MoVP2Br2 (P-6m2)

This crystal was modelled from MoVP2Cl2 (P-6m2; itself made from MoS2 by substitution) by replacing Cl by Br.

Method
VASP relaxed the cell in r2SCAN+rVV10, with PBE PAW potentials (P, V_sv, Br, Mo_sv), a 520 eV cutoff, Gaussian smearing of 0.1 eV. That geometry also served for LDA+U (GPAW; U = 3.25 eV on V 3d). A copy was also relaxed with rev-vdW-DF2 (VASP).

Computing times, on virtual CPUs of a shared Intel Xeon server
Method | k-points | One run
r2SCAN+rVV10 (VASP) | 13×13×3 | not given
rev-vdW-DF2 (VASP) | 13×13×3 | not given
LDA+U (GPAW) | 13×13×3 | 2.8 min on 2 CPUs
LAK (VASP) | 13×13×3 | not given
One run is the wall time to compute the 6-atom cell from scratch, at fixed geometry with those k-points, plus any analysis of its bands, orbitals and charges, which differs between methods.

A machine-learned potential finds that this structure, once disturbed, distorts and gains at least 336 meV per atom. The formation energy's elemental references include the Br2 molecule and orthorhombic P. The density of states is a broadened average over interpolated bands, and can be 20% or more from the value at the Fermi level itself.

Properties
Method | Formation energy (eV/atom) | Volume per atom (Å³) | Density of states at E_F (states/eV per atom)
r2SCAN+rVV10 | −0.156 | 21.50 | 1.01
rev-vdW-DF2 | n/a | 18.53 | 0.99
LDA+U | n/a | n/a | 1.34

It has no band gap in r2SCAN+rVV10, and the states at the Fermi level are mainly Mo d and V d.

Structure
The crystal is hexagonal (P-6m2). Its primitive cell in POSCAR format:
MoVP2Br2
1.0
3.4852 0 0
-1.7426 3.0183 0
0 0 12.2626
P Br V Mo
2 2 1 1
Direct
0.6667 0.3333 0.4077
0.6667 0.3333 0.5923
0.3333 0.6667 0.1455
0.3333 0.6667 0.8545
0.3333 0.6667 0.5
0.6667 0.3333 0